Relaxed structures: SnGe5

In SnGe5, a fraction x of the Sn atoms was replaced by Pb. Every composition used one cell of 12 atoms with 2 of these sites, and the atoms and the lattice relaxed.

SnGe5 (Cm), relaxed in r2SCAN (our DFT code):
{"group": "Cm", "cell": {"a": 7.143, "b": 4.128, "c": 10.114, "beta": 90.05}, "sites": [["Ge", "2a", 0.0001, 0, 0.0124], ["Ge", "2a", 0.1666, 0.5, 0.0899], ["Ge", "2a", 0.1667, 0.5, 0.3336], ["Ge", "2a", 0.3333, 0, 0.4107], ["Ge", "2a", 0.3333, 0, 0.653], ["Sn", "2a", 0, 0, 0.7504]]}

SnGe5 (Cm), relaxed in PBEsol (our DFT code):
{"group": "Cm", "cell": {"a": 7.134, "b": 4.123, "c": 10.114, "beta": 90.04}, "sites": [["Ge", "2a", 0.0001, 0, 0.0126], ["Ge", "2a", 0.1666, 0.5, 0.0898], ["Ge", "2a", 0.1667, 0.5, 0.3335], ["Ge", "2a", 0.3332, 0, 0.6527], ["Ge", "2a", 0.3333, 0, 0.4103], ["Sn", "2a", 0, 0, 0.7511]]}

SnGe5 (Cm), relaxed in SOGGA (VASP):
{"group": "Cm", "cell": {"a": 7.099, "b": 4.103, "c": 10.066, "beta": 90.05}, "sites": [["Ge", "2a", 0.1667, 0.5, 0.5899], ["Ge", "2a", 0.1669, 0.5, 0.3475], ["Ge", "2a", 0.3333, 0, 0.6664], ["Ge", "2a", 0.3333, 0, 0.9103], ["Ge", "2a", 0.4998, 0.5, 0.9872], ["Sn", "2a", 0, 0, 0.2487]]}

SnGe5 (Cm), relaxed in HSE06 (our DFT code):
{"group": "Cm", "cell": {"a": 7.145, "b": 4.13, "c": 10.131, "beta": 90.05}, "sites": [["Ge", "2a", 0.0001, 0, 0.0118], ["Ge", "2a", 0.1666, 0.5, 0.0898], ["Ge", "2a", 0.1667, 0.5, 0.3336], ["Ge", "2a", 0.3332, 0, 0.4111], ["Ge", "2a", 0.3334, 0, 0.6536], ["Sn", "2a", 0.5, 0.5, 0.7502]]}

SnPbGe10 (Cm), relaxed in PBEsol (our DFT code):
{"group": "Cm", "cell": {"a": 21.63, "b": 4.137, "c": 7.167, "beta": 109.33}, "sites": [["Ge", "2a", 0.0061, 0, 0.0067], ["Ge", "2a", 0.0093, 0.5, 0.5089], ["Ge", "2a", 0.0455, 0, 0.7135], ["Ge", "2a", 0.0456, 0.5, 0.2107], ["Ge", "2a", 0.1663, 0, 0.8336], ["Ge", "2a", 0.1669, 0.5, 0.3329], ["Ge", "2a", 0.2044, 0, 0.5385], ["Ge", "2a", 0.2045, 0.5, 0.0368], ["Ge", "2a", 0.3242, 0.5, 0.1521], ["Ge", "2a", 0.3248, 0, 0.6631], ["Pb", "2a", 0.3768, 0, 0.3778], ["Sn", "2a", 0.3756, 0.5, 0.8754]]}

SnPbGe10 (Cm), relaxed in SOGGA (VASP):
{"group": "Cm", "cell": {"a": 21.526, "b": 4.116, "c": 7.13, "beta": 109.34}, "sites": [["Ge", "2a", 0.0062, 0, 0.0065], ["Ge", "2a", 0.0094, 0.5, 0.5085], ["Ge", "2a", 0.0454, 0, 0.7132], ["Ge", "2a", 0.0457, 0.5, 0.2104], ["Ge", "2a", 0.1662, 0, 0.8334], ["Ge", "2a", 0.1669, 0.5, 0.3327], ["Ge", "2a", 0.2043, 0, 0.5383], ["Ge", "2a", 0.2044, 0.5, 0.0365], ["Ge", "2a", 0.3242, 0.5, 0.1527], ["Ge", "2a", 0.3247, 0, 0.6635], ["Pb", "2a", 0.3769, 0, 0.3783], ["Sn", "2a", 0.3757, 0.5, 0.8759]]}

SnPbGe10 (Cm), relaxed in HSE06 (our DFT code):
{"group": "Cm", "cell": {"a": 21.603, "b": 4.151, "c": 7.185, "beta": 109.39}, "sites": [["Ge", "2a", 0.1744, 0.5, 0.0124], ["Ge", "2a", 0.1749, 0, 0.5036], ["Ge", "2a", 0.2951, 0, 0.6275], ["Ge", "2a", 0.2952, 0.5, 0.1292], ["Ge", "2a", 0.333, 0, 0.999], ["Ge", "2a", 0.3335, 0.5, 0.5008], ["Ge", "2a", 0.4546, 0, 0.1201], ["Ge", "2a", 0.4547, 0.5, 0.6224], ["Ge", "2a", 0.4914, 0, 0.4911], ["Ge", "2a", 0.4942, 0.5, 0.9945], ["Pb", "2a", 0.1241, 0.5, 0.6245], ["Sn", "2a", 0.125, 0, 0.1248]]}

PbGe5 (Cm), relaxed in r2SCAN (our DFT code):
{"group": "Cm", "cell": {"a": 7.209, "b": 4.162, "c": 10.3, "beta": 90.02}, "sites": [["Ge", "2a", 0.0001, 0, 0.9821], ["Ge", "2a", 0.1666, 0.5, 0.9073], ["Ge", "2a", 0.1667, 0.5, 0.6671], ["Ge", "2a", 0.333, 0, 0.3543], ["Ge", "2a", 0.3332, 0, 0.592], ["Pb", "2a", 0.0003, 0, 0.2473]]}

PbGe5 (Cm), relaxed in PBEsol (our DFT code):
{"group": "Cm", "cell": {"a": 7.188, "b": 4.152, "c": 10.322, "beta": 90.07}, "sites": [["Ge", "2a", 0.0002, 0, 0.9816], ["Ge", "2a", 0.1665, 0.5, 0.9071], ["Ge", "2a", 0.1667, 0.5, 0.6674], ["Ge", "2a", 0.333, 0, 0.5927], ["Ge", "2a", 0.3332, 0, 0.3553], ["Pb", "2a", 0.0004, 0, 0.2459]]}

PbGe5 (Cm), relaxed in SOGGA (VASP):
{"group": "Cm", "cell": {"a": 7.152, "b": 4.129, "c": 10.269, "beta": 90.06}, "sites": [["Ge", "2a", 0.1663, 0.5, 0.9072], ["Ge", "2a", 0.1665, 0.5, 0.6674], ["Ge", "2a", 0.333, 0, 0.5928], ["Ge", "2a", 0.3335, 0, 0.3554], ["Ge", "2a", 0.4999, 0.5, 0.9815], ["Pb", "2a", 0.0008, 0, 0.2457]]}

PbGe5 (Cm), relaxed in HSE06 (our DFT code):
{"group": "Cm", "cell": {"a": 7.216, "b": 4.168, "c": 10.277, "beta": 90.01}, "sites": [["Ge", "2a", 0.0001, 0, 0.0169], ["Ge", "2a", 0.1666, 0.5, 0.092], ["Ge", "2a", 0.1667, 0.5, 0.3332], ["Ge", "2a", 0.3332, 0, 0.6473], ["Ge", "2a", 0.3332, 0, 0.4084], ["Pb", "2a", 0.0002, 0, 0.7521]]}
